Relaxed structures: Ga8Se7S

Hydrostatic pressure was applied to Ga8Se7S. The atoms and the lattice relaxed at each pressure.

Ga8Se7S (P3m1), at 0.5 GPa, relaxed in PBE+D3(BJ) (GPAW):
{"group": "P3m1", "cell": {"a": 3.749, "c": 31.277}, "sites": [["Ga", "1b", "1/3", "2/3", 0.0403], ["Ga", "1b", "1/3", "2/3", 0.4585], ["Ga", "1b", "1/3", "2/3", 0.5367], ["Ga", "1b", "1/3", "2/3", 0.9622], ["Ga", "1c", "2/3", "1/3", 0.2139], ["Ga", "1c", "2/3", "1/3", 0.2922], ["Ga", "1c", "2/3", "1/3", 0.7104], ["Ga", "1c", "2/3", "1/3", 0.7885], ["S", "1a", 0, 0, 0.3249], ["Se", "1a", 0, 0, 0.1757], ["Se", "1a", 0, 0, 0.6722], ["Se", "1a", 0, 0, 0.8268], ["Se", "1c", "2/3", "1/3", 0.0785], ["Se", "1c", "2/3", "1/3", 0.4204], ["Se", "1c", "2/3", "1/3", 0.5749], ["Se", "1c", "2/3", "1/3", 0.924]]}

Ga8Se7S (P3m1), at 1 GPa, relaxed in PBE+D3(BJ) (GPAW):
{"group": "P3m1", "cell": {"a": 3.738, "c": 31.011}, "sites": [["Ga", "1b", "1/3", "2/3", 0.0406], ["Ga", "1b", "1/3", "2/3", 0.4582], ["Ga", "1b", "1/3", "2/3", 0.5369], ["Ga", "1b", "1/3", "2/3", 0.9619], ["Ga", "1c", "2/3", "1/3", 0.2137], ["Ga", "1c", "2/3", "1/3", 0.2925], ["Ga", "1c", "2/3", "1/3", 0.7101], ["Ga", "1c", "2/3", "1/3", 0.7887], ["S", "1a", 0, 0, 0.3256], ["Se", "1a", 0, 0, 0.1751], ["Se", "1a", 0, 0, 0.6715], ["Se", "1a", 0, 0, 0.8274], ["Se", "1c", "2/3", "1/3", 0.0791], ["Se", "1c", "2/3", "1/3", 0.4198], ["Se", "1c", "2/3", "1/3", 0.5755], ["Se", "1c", "2/3", "1/3", 0.9234]]}

Ga8Se7S (P3m1), at 1.5 GPa, relaxed in PBE+D3(BJ) (GPAW):
{"group": "P3m1", "cell": {"a": 3.728, "c": 30.787}, "sites": [["Ga", "1b", "1/3", "2/3", 0.0408], ["Ga", "1b", "1/3", "2/3", 0.458], ["Ga", "1b", "1/3", "2/3", 0.5371], ["Ga", "1b", "1/3", "2/3", 0.9617], ["Ga", "1c", "2/3", "1/3", 0.2135], ["Ga", "1c", "2/3", "1/3", 0.2927], ["Ga", "1c", "2/3", "1/3", 0.7099], ["Ga", "1c", "2/3", "1/3", 0.7889], ["S", "1a", 0, 0, 0.3261], ["Se", "1a", 0, 0, 0.1746], ["Se", "1a", 0, 0, 0.671], ["Se", "1a", 0, 0, 0.8279], ["Se", "1c", "2/3", "1/3", 0.0797], ["Se", "1c", "2/3", "1/3", 0.4193], ["Se", "1c", "2/3", "1/3", 0.576], ["Se", "1c", "2/3", "1/3", 0.9229]]}
